Relaxed structures: La2GaAl4Si

In La2GaAl4Si, every La atom was replaced by Y, Ce, Pr or Nd. Each began in the structure of La2GaAl4Si, and the atoms and the lattice relaxed within its symmetry.

La2GaAl4Si (Amm2), relaxed in optB86b-vdW (VASP):
{"group": "Amm2", "cell": {"a": 4.551, "b": 6.524, "c": 11.475}, "sites": [["Al", "4d", 0, 0.2115, 0.2643], ["Al", "4e", 0.5, 0.2103, 0.3973], ["Ga", "2a", 0, 0, 0.4718], ["La", "2a", 0, 0, 0.004], ["La", "2b", 0.5, 0, 0.6612], ["Si", "2b", 0.5, 0, 0.1994]]}

La2GaAl4Si (Amm2), relaxed in MS0 (VASP):
{"group": "Amm2", "cell": {"a": 4.549, "b": 6.578, "c": 11.396}, "sites": [["Al", "4d", 0, 0.209, 0.2646], ["Al", "4e", 0.5, 0.2062, 0.3959], ["Ga", "2a", 0, 0, 0.4755], ["La", "2a", 0, 0, 0.0012], ["La", "2b", 0.5, 0, 0.6633], ["Si", "2b", 0.5, 0, 0.1987]]}

Y2GaAl4Si (Amm2), relaxed in PBEsol (our DFT code):
{"group": "Amm2", "cell": {"a": 4.546, "b": 5.987, "c": 10.897}, "sites": [["Al", "4d", 0, 0.2296, 0.2615], ["Al", "4e", 0.5, 0.229, 0.4005], ["Ga", "2a", 0, 0, 0.4738], ["Si", "2b", 0.5, 0, 0.1966], ["Y", "2a", 0, 0, 0.0111], ["Y", "2b", 0.5, 0, 0.6541]]}

Y2GaAl4Si (Amm2), relaxed in HSE06 (our DFT code):
{"group": "Amm2", "cell": {"a": 4.536, "b": 6.102, "c": 10.977}, "sites": [["Al", "4d", 0, 0.2255, 0.2617], ["Al", "4e", 0.5, 0.2242, 0.4], ["Ga", "2a", 0, 0, 0.4739], ["Si", "2b", 0.5, 0, 0.1974], ["Y", "2a", 0, 0, 0.0086], ["Y", "2b", 0.5, 0, 0.6563]]}

Ce2GaAl4Si (Amm2), relaxed in PBEsol (our DFT code):
{"group": "Amm2", "cell": {"a": 4.508, "b": 6.203, "c": 11.045}, "sites": [["Al", "4d", 0, 0.2229, 0.2614], ["Al", "4e", 0.5, 0.2216, 0.4001], ["Ce", "2a", 0, 0, 0.0061], ["Ce", "2b", 0.5, 0, 0.6605], ["Ga", "2a", 0, 0, 0.4771], ["Si", "2b", 0.5, 0, 0.1928]]}

Ce2GaAl4Si (Amm2), relaxed in optB86b-vdW (VASP):
{"group": "Amm2", "cell": {"a": 4.524, "b": 6.267, "c": 11.136}, "sites": [["Al", "4d", 0, 0.2215, 0.2618], ["Al", "4e", 0.5, 0.2201, 0.3995], ["Ce", "2a", 0, 0, 0.0055], ["Ce", "2b", 0.5, 0, 0.6607], ["Ga", "2a", 0, 0, 0.4773], ["Si", "2b", 0.5, 0, 0.1933]]}

Ce2GaAl4Si (Amm2), relaxed in MS-B86bl (VASP):
{"group": "Amm2", "cell": {"a": 4.544, "b": 6.236, "c": 11.104}, "sites": [["Al", "4d", 0, 0.2235, 0.2617], ["Al", "4e", 0.5, 0.2215, 0.3994], ["Ce", "2a", 0, 0, 0.0062], ["Ce", "2b", 0.5, 0, 0.6605], ["Ga", "2a", 0, 0, 0.4767], ["Si", "2b", 0.5, 0, 0.1938]]}

Ce2GaAl4Si (Amm2), relaxed in MS0 (VASP):
{"group": "Amm2", "cell": {"a": 4.527, "b": 6.225, "c": 11.049}, "sites": [["Al", "4d", 0, 0.2237, 0.262], ["Al", "4e", 0.5, 0.2207, 0.399], ["Ce", "2a", 0, 0, 0.0057], ["Ce", "2b", 0.5, 0, 0.6609], ["Ga", "2a", 0, 0, 0.4769], ["Si", "2b", 0.5, 0, 0.1939]]}

Ce2GaAl4Si (Amm2), relaxed in HSE06 (our DFT code):
{"group": "Amm2", "cell": {"a": 4.495, "b": 6.219, "c": 11.071}, "sites": [["Al", "4d", 0, 0.2216, 0.2616], ["Al", "4e", 0.5, 0.2215, 0.3999], ["Ce", "2a", 0, 0, 0.006], ["Ce", "2b", 0.5, 0, 0.6613], ["Ga", "2a", 0, 0, 0.4763], ["Si", "2b", 0.5, 0, 0.1928]]}
